Relaxed structures: Hf3ZrRh2

In Hf3ZrRh2, one Zr atom in 4 was replaced by Nb or W. All runs used one cell of 24 atoms, in which the atoms and the lattice relaxed.

Hf3ZrRh2 (P4mm), relaxed in r2SCAN:
{"group": "P4mm", "cell": {"a": 3.26, "c": 10.59}, "sites": [["Hf", "1a", 0, 0, 0.6911], ["Hf", "1a", 0, 0, 0.9992], ["Hf", "1b", 0.5, 0.5, 0.5025], ["Rh", "1a", 0, 0, 0.3501], ["Rh", "1b", 0.5, 0.5, 0.8466], ["Zr", "1b", 0.5, 0.5, 0.1907]]}

Hf3ZrRh2 (P4mm), relaxed in PBEsol:
{"group": "P4mm", "cell": {"a": 3.24, "c": 10.447}, "sites": [["Hf", "1a", 0, 0, 0.6908], ["Hf", "1a", 0, 0, 0], ["Hf", "1b", 0.5, 0.5, 0.5026], ["Rh", "1a", 0, 0, 0.3493], ["Rh", "1b", 0.5, 0.5, 0.847], ["Zr", "1b", 0.5, 0.5, 0.1905]]}

Hf3ZrRh2 (P4mm), relaxed in r2SCAN+SOC:
{"group": "P4mm", "cell": {"a": 3.257, "c": 10.587}, "sites": [["Hf", "1a", 0, 0, 0.5026], ["Hf", "1b", 0.5, 0.5, 0.6911], ["Hf", "1b", 0.5, 0.5, 0.9991], ["Rh", "1a", 0, 0, 0.8466], ["Rh", "1b", 0.5, 0.5, 0.3504], ["Zr", "1a", 0, 0, 0.1904]]}

Hf3ZrRh2 (P4mm), relaxed in HSE06:
{"group": "P4mm", "cell": {"a": 3.242, "c": 10.72}, "sites": [["Hf", "1a", 0, 0, 0.0004], ["Hf", "1a", 0, 0, 0.6909], ["Hf", "1b", 0.5, 0.5, 0.5026], ["Rh", "1a", 0, 0, 0.3487], ["Rh", "1b", 0.5, 0.5, 0.8471], ["Zr", "1b", 0.5, 0.5, 0.1904]]}

Nb substituting for Zr in Hf3ZrRh2 (P4mm), 1 in 4, relaxed in r2SCAN:
{"group": "I4mm", "cell": {"a": 6.502, "c": 21.086}, "sites": [["Hf", "2a", 0, 0, 0.4999], ["Hf", "2a", 0, 0, 0.9985], ["Hf", "4b", 0, 0.5, 0.4989], ["Hf", "8c", 0.2492, 0.2492, 0.7491], ["Hf", "8c", 0.2497, 0.2497, 0.4044], ["Nb", "2a", 0, 0, 0.6585], ["Rh", "2a", 0, 0, 0.3257], ["Rh", "2a", 0, 0, 0.8259], ["Rh", "4b", 0, 0.5, 0.3254], ["Rh", "8c", 0.2469, 0.2469, 0.5768], ["Zr", "2a", 0, 0, 0.1538], ["Zr", "4b", 0, 0.5, 0.1539]]}

Nb substituting for Zr in Hf3ZrRh2 (P4mm), 1 in 4, relaxed in PBEsol:
{"group": "I4mm", "cell": {"a": 6.467, "c": 20.806}, "sites": [["Hf", "2a", 0, 0, 0.4998], ["Hf", "2a", 0, 0, 0.9985], ["Hf", "4b", 0, 0.5, 0.4989], ["Hf", "8c", 0.249, 0.249, 0.7489], ["Hf", "8c", 0.2496, 0.2496, 0.4044], ["Nb", "2a", 0, 0, 0.6581], ["Rh", "2a", 0, 0, 0.3256], ["Rh", "2a", 0, 0, 0.8258], ["Rh", "4b", 0, 0.5, 0.3253], ["Rh", "8c", 0.247, 0.247, 0.5771], ["Zr", "2a", 0, 0, 0.1539], ["Zr", "4b", 0, 0.5, 0.154]]}

Nb substituting for Zr in Hf3ZrRh2 (P4mm), 1 in 4, relaxed in r2SCAN+SOC:
{"group": "I4mm", "cell": {"a": 6.498, "c": 21.081}, "sites": [["Hf", "2a", 0, 0, 0.4999], ["Hf", "2a", 0, 0, 0.9985], ["Hf", "4b", 0, 0.5, 0.4989], ["Hf", "8c", 0.2492, 0.2492, 0.7492], ["Hf", "8c", 0.2497, 0.2497, 0.4044], ["Nb", "2a", 0, 0, 0.6586], ["Rh", "2a", 0, 0, 0.3257], ["Rh", "2a", 0, 0, 0.8259], ["Rh", "4b", 0, 0.5, 0.3254], ["Rh", "8c", 0.2469, 0.2469, 0.5766], ["Zr", "2a", 0, 0, 0.1539], ["Zr", "4b", 0, 0.5, 0.154]]}

Nb substituting for Zr in Hf3ZrRh2 (P4mm), 1 in 4, relaxed in HSE06:
{"group": "I4mm", "cell": {"a": 6.476, "c": 21.294}, "sites": [["Hf", "2a", 0, 0, 0.5001], ["Hf", "2a", 0, 0, 0.9986], ["Hf", "4b", 0, 0.5, 0.4991], ["Hf", "8c", 0.2494, 0.2494, 0.7486], ["Hf", "8c", 0.2497, 0.2497, 0.4044], ["Nb", "2a", 0, 0, 0.6589], ["Rh", "2a", 0, 0, 0.3252], ["Rh", "2a", 0, 0, 0.8253], ["Rh", "4b", 0, 0.5, 0.3253], ["Rh", "8c", 0.2469, 0.2469, 0.5774], ["Zr", "2a", 0, 0, 0.1538], ["Zr", "4b", 0, 0.5, 0.1537]]}

W substituting for Zr in Hf3ZrRh2 (P4mm), 1 in 4, relaxed in r2SCAN:
{"group": "I4mm", "cell": {"a": 6.494, "c": 21.005}, "sites": [["Hf", "2a", 0, 0, 0.5009], ["Hf", "2a", 0, 0, 0.9982], ["Hf", "4b", 0, 0.5, 0.499], ["Hf", "8c", 0.2484, 0.2484, 0.7483], ["Hf", "8c", 0.2493, 0.2493, 0.4042], ["Rh", "2a", 0, 0, 0.3251], ["Rh", "2a", 0, 0, 0.8257], ["Rh", "4b", 0, 0.5, 0.3242], ["Rh", "8c", 0.2445, 0.2445, 0.5782], ["W", "2a", 0, 0, 0.6613], ["Zr", "2a", 0, 0, 0.1529], ["Zr", "4b", 0, 0.5, 0.1533]]}

W substituting for Zr in Hf3ZrRh2 (P4mm), 1 in 4, relaxed in PBEsol:
{"group": "I4mm", "cell": {"a": 6.461, "c": 20.735}, "sites": [["Hf", "2a", 0, 0, 0.5007], ["Hf", "2a", 0, 0, 0.9983], ["Hf", "4b", 0, 0.5, 0.499], ["Hf", "8c", 0.2482, 0.2482, 0.7481], ["Hf", "8c", 0.2493, 0.2493, 0.4043], ["Rh", "2a", 0, 0, 0.325], ["Rh", "2a", 0, 0, 0.826], ["Rh", "4b", 0, 0.5, 0.3242], ["Rh", "8c", 0.2446, 0.2446, 0.5784], ["W", "2a", 0, 0, 0.6604], ["Zr", "2a", 0, 0, 0.153], ["Zr", "4b", 0, 0.5, 0.1535]]}

W substituting for Zr in Hf3ZrRh2 (P4mm), 1 in 4, relaxed in r2SCAN+SOC:
{"group": "I4mm", "cell": {"a": 6.489, "c": 21.005}, "sites": [["Hf", "2a", 0, 0, 0.5008], ["Hf", "2a", 0, 0, 0.9982], ["Hf", "4b", 0, 0.5, 0.499], ["Hf", "8c", 0.2484, 0.2484, 0.7483], ["Hf", "8c", 0.2493, 0.2493, 0.4042], ["Rh", "2a", 0, 0, 0.3252], ["Rh", "2a", 0, 0, 0.8259], ["Rh", "4b", 0, 0.5, 0.3242], ["Rh", "8c", 0.2445, 0.2445, 0.5781], ["W", "2a", 0, 0, 0.6611], ["Zr", "2a", 0, 0, 0.153], ["Zr", "4b", 0, 0.5, 0.1534]]}

W substituting for Zr in Hf3ZrRh2 (P4mm), 1 in 4, relaxed in HSE06:
{"group": "I4mm", "cell": {"a": 6.467, "c": 21.231}, "sites": [["Hf", "2a", 0, 0, 0.5012], ["Hf", "2a", 0, 0, 0.9983], ["Hf", "4b", 0, 0.5, 0.4992], ["Hf", "8c", 0.2488, 0.2488, 0.7479], ["Hf", "8c", 0.2492, 0.2492, 0.4041], ["Rh", "2a", 0, 0, 0.3248], ["Rh", "2a", 0, 0, 0.825], ["Rh", "4b", 0, 0.5, 0.324], ["Rh", "8c", 0.245, 0.245, 0.5788], ["W", "2a", 0, 0, 0.6619], ["Zr", "2a", 0, 0, 0.1528], ["Zr", "4b", 0, 0.5, 0.1532]]}
